Crystal record: CaAl2La (Fm-3m)

This crystal was derived from CaMg2La (Fm-3m) by replacing Mg by Al.

How was it computed?
Structure relaxed by r2SCAN in our DFT code. Relaxed separately: the hybrid HSE06 (our DFT code).

Computing times, on virtual CPUs of a shared AMD EPYC server
Method | k-points | One run
r2SCAN (our DFT code) | 8×8×8 | 13 s on 1 CPU
r2SCAN+D4 (our DFT code) | 8×8×8 | 10 s on 1 CPU
OFR2 (VASP) | 8×8×8 | not given
HSE06 (our DFT code) | 7×7×7 | 27 s on 2 CPUs
HISS (our DFT code) | 7×7×7 | 29 s on 2 CPUs
One run is the wall time to compute the 4-atom cell from scratch, at fixed geometry with those k-points, plus any analysis of its bands, orbitals and charges, which differs between methods.

The plasma energy is the unscreened one, from the bands' slopes on the Fermi surface, which was sampled on a fine grid of its own, and not on the k-mesh. It is not the plasmon's energy, which is shifted by transitions between bands. Among metals that have been measured, Drude fits to optical data mostly come within 10% of such values for simple and noble metals. They are up to about 40% lower for transition metals and their compounds, and lower still for strongly correlated ones. The resistivity is only the part that phonons cause in a perfect, ordered crystal, by the Boltzmann equation with harmonic phonons and no thermal expansion. ABINIT's is scaled to our DFT code's PBEsol plasma energy. In tests, half of 74 compounds measured 1.1 to 2 times r2SCAN's value, or 1.2 to 2.1 times PBEsol's, in part from their defects. A quarter measured more, carbides often several times as much, and a few about a third less than was computed. HSE06 tends to make a metal's bands too wide and its moments too large, so a GGA is often nearer to measurement.

Where are the atoms?
The crystal is cubic (Fm-3m). Its primitive cell in JSON:
{"lattice_angstrom": [[0.0, 3.7626, 3.7626], [3.7626, 0.0, 3.7626], [3.7626, 3.7626, 0.0]], "species": ["Al", "Al", "Ca", "La"], "fractional": [[0.25, 0.25, 0.25], [0.75, 0.75, 0.75], [0.0, 0.0, 0.0], [0.5, 0.5, 0.5]]}

What does the calculation predict?
Formation energy (eV/atom): r2SCAN gives −0.303, HSE06 gives −0.315
Volume per atom (Å³): r2SCAN gives 26.63, HSE06 gives 26.50
Resistivity from phonons at 300 K (mean over directions), in μΩ cm: r2SCAN gives 51.7
Drude plasma energy (mean over directions), in eV: r2SCAN gives 4.37

It has no band gap in r2SCAN, and the states at the Fermi level are mainly Al p and La d. It has none in HSE06 or HISS either. In ABINIT, PBEsol gives a resistivity from phonons at 300 K (mean over directions) of 43.0 μΩ cm (while in our DFT code it gives 51.9 μΩ cm).

What is known of its stability?
At 0 K, r2SCAN finds no imaginary vibration in a supercell of 32 atoms.